Relaxed structures: MnFeCo

A uniaxial stress strained MnFeCo along [11-20]. Positive strain is tensile. The atoms and the rest of the lattice relaxed, so that the only stress is the imposed one.

MnFeCo (P3m1), +0.8% uniaxial strain along [11-20], spin-polarized, relaxed in PBEsol:
{"group": "Cm", "cell": {"a": 4.182, "b": 2.44, "c": 5.943, "beta": 90.21}, "sites": [["Co", "2a", 0.3334, 0, 0.6683], ["Fe", "2a", 0.1667, 0.5, 0.329], ["Mn", "2a", 0.4999, 0.5, 0.0027]]}

MnFeCo (P3m1), +1.6% uniaxial strain along [11-20], spin-polarized, relaxed in PBEsol (doubtful):
{"group": "Cm", "cell": {"a": 4.171, "b": 2.459, "c": 5.94, "beta": 90.43}, "sites": [["Co", "2a", 0.3334, 0, 0.6684], ["Fe", "2a", 0.1668, 0.5, 0.3291], ["Mn", "2a", 0.4999, 0.5, 0.0025]]}

MnFeCo (P3m1), +2.4% uniaxial strain along [11-20], spin-polarized, relaxed in PBEsol (doubtful):
{"group": "Cm", "cell": {"a": 4.16, "b": 2.478, "c": 5.937, "beta": 90.66}, "sites": [["Co", "2a", 0.3335, 0, 0.6684], ["Fe", "2a", 0.1668, 0.5, 0.3293], ["Mn", "2a", 0.4997, 0.5, 0.0023]]}

MnFeCo (P3m1), +2.4% uniaxial strain along [11-20], other dimensions held, spin-polarized, relaxed in PBEsol (doubtful):
{"group": "Cm", "cell": {"a": 4.192, "b": 2.478, "c": 5.947, "beta": 90.0}, "sites": [["Co", "2a", 0.3337, 0, 0.6686], ["Fe", "2a", 0.1663, 0.5, 0.3293], ["Mn", "2a", 0.5, 0.5, 0.0021]]}
